Relaxed structures: RuFeBr6

Biaxial strain was applied to a sheet of RuFeBr6 in its plane. Positive strain is tensile. Only the atoms relaxed in the strained cells.

A sheet of RuFeBr6, spin-polarized, relaxed in PBEsol (VASP) (doubtful):
8
Lattice="6.352 0 0 -3.176 5.501 0 0 0 15.8608" pbc="T T F"
Br 4.092 0.031 6.513
Br 1.157 1.941 6.513
Br 4.279 3.529 6.513
Ru 3.176 1.834 7.93
Fe 0 3.667 7.93
Br 2.26 0.031 9.348
Br 5.195 1.941 9.348
Br 2.073 3.529 9.348

A sheet of RuFeBr6, -1.6% biaxial strain in its plane, spin-polarized, relaxed in PBEsol (VASP) (doubtful):
8
Lattice="6.2506 0 0 -3.1253 5.4131 0 0 0 15.8608" pbc="T T F"
Br 4.063 0.028 6.499
Br 1.118 1.88 6.499
Br 4.195 3.505 6.499
Ru 3.125 1.804 7.93
Fe 0 3.609 7.93
Br 2.187 0.028 9.361
Br 5.133 1.88 9.361
Br 2.056 3.505 9.361

A sheet of RuFeBr6, -0.8% biaxial strain in its plane, spin-polarized, relaxed in PBEsol (VASP) (doubtful):
8
Lattice="6.3014 0 0 -3.1507 5.4571 0 0 0 15.8608" pbc="T T F"
Br 4.08 0.031 6.506
Br 1.138 1.908 6.506
Br 4.234 3.517 6.506
Ru 3.151 1.819 7.93
Fe 0 3.638 7.93
Br 2.222 0.031 9.354
Br 5.163 1.908 9.354
Br 2.067 3.517 9.354

A sheet of RuFeBr6, +0.8% biaxial strain in its plane, spin-polarized, relaxed in PBEsol (VASP) (doubtful):
8
Lattice="6.403 0 0 -3.2015 5.5452 0 0 0 15.8608" pbc="T T F"
Br 4.107 0.033 6.52
Br 1.177 1.972 6.52
Br 4.321 3.54 6.52
Ru 3.202 1.848 7.93
Fe 0 3.697 7.93
Br 2.296 0.033 9.341
Br 5.226 1.972 9.341
Br 2.082 3.54 9.341

A sheet of RuFeBr6, +1.6% biaxial strain in its plane, spin-polarized, relaxed in PBEsol (VASP) (doubtful):
8
Lattice="6.4538 0 0 -3.2269 5.5892 0 0 0 15.8608" pbc="T T F"
Br 4.121 0.035 6.526
Br 1.197 2.003 6.526
Br 4.363 3.552 6.526
Ru 3.227 1.863 7.93
Fe 0 3.726 7.93
Br 2.333 0.035 9.335
Br 5.257 2.003 9.335
Br 2.091 3.552 9.335
